Monoclinic TaCo4Ni3Si4 from first principles

This crystal was modelled from TiCo4Ni3Si4 (Pm; itself made from CoNiSi by substitution) by replacing Ti by Ta.

Method
VASP relaxed the cell in PBEsol, with PBE PAW potentials (Si, Co, Ni, Ta_pv), a 500 eV cutoff, Gaussian smearing of 0.1 eV. A copy was also relaxed with the machine-learned potential PET-OMat-S and PBE (our DFT code).

Computing times, on virtual CPUs of a shared Intel Xeon (Granite Rapids) server
Method | k-points | One run
PBEsol (VASP) | 6×8×4 | not given
PBE (our DFT code) | 6×8×4 | 92 s on 1 CPU
r2SCAN (our DFT code) | 6×8×4 | 6.2 min on 1 CPU
PET-OMat-S | n/a | under 1 s on 1 CPU
One run is the wall time to compute the 12-atom cell from scratch, at fixed geometry with those k-points, plus any analysis of its bands, orbitals and charges, which differs between methods.

The density of states is a broadened average over interpolated bands, and can be 20% or more from the value at the Fermi level itself. The properties listed below are for a state with no moment on Co or Ni.

Structure
Monoclinic, Pm (No. 6), with a = 5.039 Å, b = 3.637 Å, c = 7.380 Å, β = 94.2°
Si 1a (0.179, 0, 0.613), 1a (0.672, 0, 0.919), 1b (0.836, 1/2, 0.359), 1b (0.298, 1/2, 0.109)
Ta 1a (0.672, 0, 0.570)
Co 1a (0.061, 0, 0.286), 1a (0.548, 0, 0.215), 1b (0.931, 1/2, 0.736), 1b (0.433, 1/2, 0.775)
Ni 1a (0.171, 0, 0.939), 1b (0.838, 1/2, 0.058), 1b (0.361, 1/2, 0.422)

Properties
Property | PBEsol | PET-OMat-S | PBE
Formation energy (eV/atom) | −0.491 | −0.419 | n/a
Volume per atom (Å³) | 11.24 | 11.65 | 11.65
Bulk modulus (GPa) | n/a | 190 | n/a
Density of states within 0.4 eV of E_F (states/eV per atom) | 0.73 | n/a | 0.77

It has no band gap in PBEsol, and the states at the Fermi level are mainly Co d and Ni d. The tight-binding model GFN1-xTB has no result, as it relaxes the crystal to another structure.

Stability
At 0 K, PET-OMat-S finds no imaginary vibration at the zone centre.